Relaxed structures: SnSi3O8

In SnSi3O8, one Si atom in 9 (site 1 of 2) was replaced by B or Al. All runs used one cell of 36 atoms, in which the atoms and the lattice relaxed.

B substituting for Si (site 1 of 2) in SnSi3O8 (C2/m), 1 in 9, relaxed in LDA (VASP):
36
Lattice="-4.29 -2.8423 4.2607 4.2929 -2.7278 4.3384 0.1148 5.654 4.3522" pbc="T T T"
O -1.276 -0.018 2.787
O 0.823 -1.581 3.378
O 0.945 1.581 3.44
Sn 0.051 0.016 4.312
Si 0.046 2.847 4.288
O -0.868 -1.551 5.156
O -0.817 1.587 5.177
O -0.81 4.105 5.167
O 3.499 -1.154 5.254
O -2.879 -0.021 5.535
O 1.389 -2.721 5.554
O 1.36 2.893 5.593
O 1.418 0.071 5.794
O -2.884 -3.046 5.851
Si -2.075 1.406 6.437
Si -2.034 -1.503 6.493
Si 2.211 -1.328 6.48
Si 2.252 1.504 6.506
B 1.757 3.995 6.522
O -1.26 0.029 7.098
O 2.949 3.02 7.116
O 3.036 0.095 7.389
O -1.238 2.832 7.352
O -1.174 -2.557 7.482
O 0.936 -3.989 7.742
O -3.358 1.262 7.679
O 1.024 1.612 7.726
O 1.029 -1.451 7.785
Sn -0.011 -5.545 8.559
Si 0.092 -2.713 8.631
Sn 0.055 0.088 8.623
Si 0.115 2.834 8.637
O -0.678 1.655 9.485
O -0.762 -1.468 9.58
O 1.425 0.102 10.133
Si 2.262 1.508 10.802

Al substituting for Si (site 1 of 2) in SnSi3O8 (C2/m), 1 in 9, relaxed in LDA (VASP):
36
Lattice="-4.2278 -2.8457 4.2873 4.3149 -2.8327 4.3834 0.0564 5.6861 4.3402" pbc="T T T"
Sn 0 0 0
Si -2.114 -1.423 2.144
Al 2.157 -1.416 2.192
O -1.28 -0.002 2.807
O 0.902 1.582 3.448
O 0.876 -1.598 3.495
Si 0.044 -2.839 4.335
Sn 0.056 -0.006 4.338
Si 0.065 2.826 4.358
O -0.835 -1.57 5.222
O 3.429 -1.241 5.238
O -0.843 1.566 5.208
O -0.802 4.092 5.231
O 1.411 -2.839 5.613
O -2.883 0.016 5.563
O 1.383 2.746 5.585
O -2.924 -2.76 5.802
O 1.386 -0.001 5.871
Si -2.069 -1.42 6.479
Si 2.218 -1.412 6.529
Si -2.074 1.42 6.482
Si 2.213 1.428 6.532
O -1.243 0.009 7.14
O 3.067 2.768 7.209
O -1.239 -2.738 7.426
O 3.026 -0.009 7.448
O -1.267 2.846 7.398
O 0.945 -4.084 7.78
O 0.987 -1.559 7.803
O -3.285 1.249 7.773
O 0.979 1.577 7.788
Si 0.079 -2.819 8.653
Sn 0.087 0.014 8.672
O -0.733 1.606 9.516
O -0.759 -1.574 9.563
O 1.423 0.01 10.204
